Relaxed structures: Pd3Se2

Films of Pd3Se2 with (100) faces were cut to different thicknesses. Each has the bulk's composition, and bare surfaces. The in-plane lattice was held at the bulk's, and all atoms relaxed.

Pd3Se2 (Cmcm), relaxed in PBEsol (our DFT code):
{"group": "Cmcm", "cell": {"a": 3.568, "b": 12.089, "c": 7.735}, "sites": [["Pd", "4c", 0, 0.4649, 0.75], ["Pd", "8f", 0, 0.3353, 0.0664], ["Se", "4a", 0, 0, 0], ["Se", "4c", 0, 0.2603, 0.75]]}

The (100) surface of Pd3Se2 (Cmcm), 3.6 Å film, relaxed in r2SCAN (our DFT code):
20
Lattice="7.8082 0 0 0 12.2747 0 0 0 14.7838" pbc="T T F"
Se 0 6.137 5.211
Se 3.904 6.137 5.211
Pd 5.856 5.68 6.483
Pd 1.952 6.595 6.483
Pd 0.397 4.227 6.717
Pd 3.507 4.227 6.717
Pd 4.302 8.048 6.717
Pd 7.411 8.048 6.717
Se 1.952 2.394 6.904
Se 5.856 9.88 6.904
Se 5.856 3.743 7.88
Se 1.952 8.532 7.88
Pd 4.302 1.91 8.067
Pd 7.411 1.91 8.067
Pd 0.397 10.365 8.067
Pd 3.507 10.365 8.067
Pd 1.952 0.457 8.301
Pd 5.856 11.817 8.301
Se 0 0 9.573
Se 3.904 0 9.573

The (100) surface of Pd3Se2 (Cmcm), 3.6 Å film, relaxed in PBEsol (our DFT code):
20
Lattice="7.7352 0 0 0 12.0896 0 0 0 14.7838" pbc="T T F"
Se 0 6.045 5.198
Se 3.868 6.045 5.198
Pd 5.801 5.611 6.487
Pd 1.934 6.478 6.487
Pd 0.385 4.163 6.721
Pd 3.482 4.163 6.721
Pd 4.253 7.927 6.721
Pd 7.35 7.927 6.721
Se 1.934 2.345 6.878
Se 5.801 9.744 6.878
Se 5.801 3.7 7.906
Se 1.934 8.39 7.906
Pd 4.253 1.882 8.063
Pd 7.35 1.882 8.063
Pd 0.385 10.207 8.063
Pd 3.482 10.207 8.063
Pd 1.934 0.434 8.297
Pd 5.801 11.656 8.297
Se 0 0 9.586
Se 3.868 0 9.586

The (100) surface of Pd3Se2 (Cmcm), 3.6 Å film, relaxed in vdW-DF-C09 (SIESTA):
20
Lattice="7.804 0 0 0 12.1765 0 0 0 14.7838" pbc="T T F"
Se 0 6.088 5.154
Se 3.902 6.088 5.154
Pd 5.853 5.746 6.567
Pd 1.951 6.431 6.567
Se 1.951 2.341 6.784
Pd 0.344 4.207 6.756
Pd 3.558 4.207 6.756
Pd 4.246 7.969 6.756
Pd 7.46 7.969 6.756
Se 5.853 9.835 6.784
Pd 4.246 1.881 8.028
Pd 7.46 1.881 8.028
Se 5.853 3.747 8
Se 1.951 8.43 8
Pd 0.344 10.296 8.028
Pd 3.558 10.296 8.028
Pd 1.951 0.342 8.216
Pd 5.853 11.834 8.216
Se 0 0 9.63
Se 3.902 0 9.63

The (100) surface of Pd3Se2 (Cmcm), 5.4 Å film, relaxed in r2SCAN (our DFT code):
30
Lattice="7.8082 0 0 0 12.2747 0 0 0 16.5676" pbc="T T F"
Se 1.952 2.91 6.404
Se 5.856 9.365 6.404
Pd 1.952 0.432 6.696
Pd 4.359 1.926 6.723
Pd 7.354 1.926 6.723
Se 0 6.137 6.716
Se 3.904 6.137 6.716
Pd 0.454 10.349 6.723
Pd 3.45 10.349 6.723
Pd 5.856 11.843 6.696
Se 0 0 8.284
Se 3.904 0 8.284
Se 5.856 3.129 8.284
Pd 0.569 4.154 8.284
Pd 3.335 4.154 8.284
Pd 5.856 5.72 8.284
Pd 1.952 6.555 8.284
Pd 4.473 8.121 8.284
Pd 7.239 8.121 8.284
Se 1.952 9.146 8.284
Pd 4.359 1.926 9.844
Pd 7.354 1.926 9.844
Pd 0.454 10.349 9.844
Pd 3.45 10.349 9.844
Pd 1.952 0.432 9.872
Se 0 6.137 9.852
Se 3.904 6.137 9.852
Pd 5.856 11.843 9.872
Se 1.952 2.91 10.164
Se 5.856 9.365 10.164

The (100) surface of Pd3Se2 (Cmcm), 5.4 Å film, relaxed in PBEsol (our DFT code):
30
Lattice="7.7352 0 0 0 12.0896 0 0 0 16.5676" pbc="T T F"
Se 1.934 2.876 6.415
Se 5.801 9.214 6.415
Pd 1.934 0.418 6.7
Pd 4.309 1.906 6.729
Pd 7.293 1.906 6.729
Se 0 6.045 6.724
Se 3.868 6.045 6.724
Pd 0.442 10.184 6.729
Pd 3.426 10.184 6.729
Pd 5.801 11.672 6.7
Se 0 0 8.284
Se 3.868 0 8.284
Se 5.801 3.079 8.284
Pd 0.552 4.08 8.284
Pd 3.315 4.08 8.284
Pd 5.801 5.626 8.284
Pd 1.934 6.464 8.284
Pd 4.42 8.01 8.284
Pd 7.183 8.01 8.284
Se 1.934 9.01 8.284
Pd 4.309 1.906 9.839
Pd 7.293 1.906 9.839
Se 0 6.045 9.844
Se 3.868 6.045 9.844
Pd 0.442 10.184 9.839
Pd 3.426 10.184 9.839
Pd 1.934 0.418 9.868
Pd 5.801 11.672 9.868
Se 1.934 2.876 10.153
Se 5.801 9.214 10.153

The (100) surface of Pd3Se2 (Cmcm), 5.4 Å film, relaxed in vdW-DF-C09 (SIESTA):
30
Lattice="7.804 0 0 0 12.1765 0 0 0 16.5676" pbc="T T F"
Se 1.951 2.923 6.36
Se 5.853 9.253 6.36
Pd 1.951 0.416 6.648
Pd 5.853 11.76 6.648
Pd 4.361 1.904 6.676
Pd 7.345 1.904 6.676
Se 0 6.088 6.669
Se 3.902 6.088 6.669
Pd 0.459 10.273 6.676
Pd 3.443 10.273 6.676
Se 0 0 8.284
Se 3.902 0 8.284
Se 5.853 3.117 8.284
Pd 0.569 4.095 8.284
Pd 3.333 4.095 8.284
Pd 5.853 5.713 8.284
Pd 1.951 6.464 8.284
Pd 4.471 8.082 8.284
Pd 7.235 8.082 8.284
Se 1.951 9.059 8.284
Pd 1.951 0.416 9.919
Pd 4.361 1.904 9.892
Pd 7.345 1.904 9.892
Se 0 6.088 9.899
Se 3.902 6.088 9.899
Pd 0.459 10.273 9.892
Pd 3.443 10.273 9.892
Pd 5.853 11.76 9.919
Se 1.951 2.923 10.208
Se 5.853 9.253 10.208

The (100) surface of Pd3Se2 (Cmcm), 7.1 Å film, relaxed in r2SCAN (our DFT code):
40
Lattice="7.8082 0 0 0 12.2747 0 0 0 18.3515" pbc="T T F"
Se 1.952 2.774 6.278
Se 5.856 9.501 6.278
Se 0 6.137 6.368
Se 3.904 6.137 6.368
Pd 4.291 1.859 6.915
Pd 7.422 1.859 6.915
Pd 0.387 10.415 6.915
Pd 3.517 10.415 6.915
Pd 1.952 0.463 7.138
Pd 5.856 11.811 7.138
Pd 5.856 5.398 7.663
Pd 1.952 6.877 7.663
Pd 0.578 4.286 7.994
Pd 3.326 4.286 7.994
Pd 4.482 7.989 7.994
Pd 7.23 7.989 7.994
Se 5.856 3.051 8.373
Se 1.952 9.224 8.373
Se 0 0 8.559
Se 3.904 0 8.559
Se 0 6.137 9.792
Se 3.904 6.137 9.792
Se 1.952 3.086 9.979
Se 5.856 9.188 9.979
Pd 4.482 1.852 10.357
Pd 7.23 1.852 10.357
Pd 0.578 10.423 10.357
Pd 3.326 10.423 10.357
Pd 1.952 0.739 10.688
Pd 5.856 11.535 10.688
Pd 5.856 5.674 11.214
Pd 1.952 6.601 11.214
Pd 0.387 4.278 11.436
Pd 3.517 4.278 11.436
Pd 4.291 7.997 11.436
Pd 7.422 7.997 11.436
Se 0 0 11.983
Se 3.904 0 11.983
Se 5.856 3.363 12.074
Se 1.952 8.911 12.074

The (100) surface of Pd3Se2 (Cmcm), 7.1 Å film, relaxed in PBEsol (our DFT code):
40
Lattice="7.7352 0 0 0 12.0896 0 0 0 18.3515" pbc="T T F"
Se 1.934 2.729 6.293
Se 5.801 9.361 6.293
Se 0 6.045 6.392
Se 3.868 6.045 6.392
Pd 4.271 1.806 6.911
Pd 7.332 1.806 6.911
Pd 0.403 10.284 6.911
Pd 3.464 10.284 6.911
Pd 1.934 0.465 7.185
Pd 5.801 11.625 7.185
Pd 5.801 5.352 7.754
Pd 1.934 6.738 7.754
Pd 0.562 4.182 7.98
Pd 3.306 4.182 7.98
Pd 4.43 7.908 7.98
Pd 7.173 7.908 7.98
Se 5.801 2.989 8.39
Se 1.934 9.101 8.39
Se 0 0 8.626
Se 3.868 0 8.626
Se 0 6.045 9.725
Se 3.868 6.045 9.725
Se 1.934 3.056 9.961
Se 5.801 9.033 9.961
Pd 4.43 1.863 10.371
Pd 7.173 1.863 10.371
Pd 0.562 10.227 10.371
Pd 3.306 10.227 10.371
Pd 1.934 0.693 10.598
Pd 5.801 11.397 10.598
Pd 5.801 5.58 11.166
Pd 1.934 6.51 11.166
Pd 0.403 4.239 11.44
Pd 3.464 4.239 11.44
Pd 4.271 7.851 11.44
Pd 7.332 7.851 11.44
Se 0 0 11.959
Se 3.868 0 11.959
Se 5.801 3.316 12.058
Se 1.934 8.773 12.058

The (100) surface of Pd3Se2 (Cmcm), 7.1 Å film, relaxed in vdW-DF-C09 (SIESTA):
40
Lattice="7.804 0 0 0 12.1765 0 0 0 18.3515" pbc="T T F"
Se 1.951 2.727 6.175
Se 0 6.088 6.24
Se 3.902 6.088 6.24
Se 5.853 9.449 6.175
Pd 4.333 1.788 6.914
Pd 7.373 1.788 6.914
Pd 0.431 10.388 6.914
Pd 3.471 10.388 6.914
Pd 1.951 0.478 7.204
Pd 5.853 11.698 7.204
Pd 5.853 5.425 7.717
Pd 1.951 6.751 7.717
Pd 0.573 4.198 7.882
Pd 3.329 4.198 7.882
Pd 4.475 7.979 7.882
Pd 7.231 7.979 7.882
Se 5.853 3.021 8.46
Se 1.951 9.156 8.46
Se 0 0 8.732
Se 3.902 0 8.732
Se 0 6.088 9.619
Se 3.902 6.088 9.619
Se 1.951 3.067 9.891
Se 5.853 9.109 9.891
Pd 4.475 1.891 10.47
Pd 7.231 1.891 10.47
Pd 0.573 10.286 10.47
Pd 3.329 10.286 10.47
Pd 1.951 0.663 10.635
Pd 5.853 11.513 10.635
Pd 5.853 5.61 11.147
Pd 1.951 6.566 11.147
Pd 0.431 4.3 11.438
Pd 3.471 4.3 11.438
Pd 4.333 7.876 11.438
Pd 7.373 7.876 11.438
Se 0 0 12.112
Se 3.902 0 12.112
Se 5.853 3.361 12.177
Se 1.951 8.816 12.177
